Relaxed structures: TiNiAl2

In TiNiAl2, every Ni atom was replaced by Co or Ag. Each began in the structure of TiNiAl2, and the atoms and the lattice relaxed within its symmetry.

TiAgAl2 (P3m1), relaxed in PBE (VASP):
{"group": "P3m1", "cell": {"a": 2.896, "c": 9.254}, "sites": [["Ag", "1c", "2/3", "1/3", 0.8698], ["Al", "1b", "1/3", "2/3", 0.6213], ["Al", "1c", "2/3", "1/3", 0.376], ["Ti", "1b", "1/3", "2/3", 0.133]]}

TiAgAl2 (P3m1), held on the lattice of TiNiAl2, relaxed in PBE (VASP):
{"group": "P3m1", "cell": {"a": 2.822, "c": 8.548}, "sites": [["Ag", "1c", "2/3", "1/3", 0.8668], ["Al", "1b", "1/3", "2/3", 0.6216], ["Al", "1c", "2/3", "1/3", 0.3789], ["Ti", "1b", "1/3", "2/3", 0.1326]]}
